Relaxed structures: TaC

In TaC, one C atom in 18 was replaced by B or O. All runs used one cell of 36 atoms, in which the atoms and the lattice relaxed.

B substituting for C in TaC (P-6m2), 1 in 18, relaxed in PBEsol (VASP):
{"group": "R3m", "cell": {"a": 9.092, "c": 17.211}, "sites": [["B", "3a", 0, 0, 0.1111], ["C", "3a", 0, 0, 0.2776], ["C", "3a", 0, 0, 0.4449], ["C", "3a", 0, 0, 0.6111], ["C", "3a", 0, 0, 0.7774], ["C", "3a", 0, 0, 0.9445], ["C", "18c", 0.0001, 0.3341, 0.9445], ["C", "18c", 0.0009, 0.3335, 0.4444], ["Ta", "9b", 0.2193, 0.4387, 0.862], ["Ta", "9b", 0.2194, 0.4388, 0.6933], ["Ta", "9b", 0.2201, 0.1101, 0.8608], ["Ta", "9b", 0.2211, 0.1106, 0.6947], ["Ta", "9b", 0.2213, 0.1107, 0.3613], ["Ta", "9b", 0.2222, 0.4444, 0.1945]]}

O substituting for C in TaC (P-6m2), 1 in 18, relaxed in PBEsol (VASP):
{"group": "R3m", "cell": {"a": 9.059, "c": 17.188}, "sites": [["C", "3a", 0, 0, 0.2755], ["C", "3a", 0, 0, 0.4441], ["C", "3a", 0, 0, 0.6112], ["C", "3a", 0, 0, 0.7777], ["C", "3a", 0, 0, 0.9466], ["C", "18c", 0.0012, 0.3343, 0.6111], ["C", "18c", 0.0015, 0.3316, 0.1111], ["O", "3a", 0, 0, 0.1114], ["Ta", "9b", 0.2197, 0.4394, 0.8634], ["Ta", "9b", 0.2201, 0.4402, 0.6934], ["Ta", "9b", 0.2205, 0.1103, 0.6939], ["Ta", "9b", 0.2212, 0.1106, 0.5267], ["Ta", "9b", 0.2216, 0.1108, 0.8613], ["Ta", "9b", 0.222, 0.4439, 0.0281]]}
